Relaxed structures: AlGa5N6

In AlGa5N6, every Ga atom was replaced by B, Sc or In. Each began in the structure of AlGa5N6, and the atoms and the lattice relaxed within its symmetry.

Sc5AlN6 (P31m), held on the lattice of AlGa5N6, relaxed in PBE (ABINIT):
{"group": "P31m", "cell": {"a": 5.551, "c": 5.215}, "sites": [["Al", "1a", 0, 0, 0.0004], ["N", "1a", 0, 0, 0.6523], ["N", "2b", "1/3", "2/3", 0.6135], ["N", "3c", 0, 0.3117, 0.1125], ["Sc", "2b", "1/3", "2/3", 0.0002], ["Sc", "3c", 0, 0.3246, 0.5008]]}
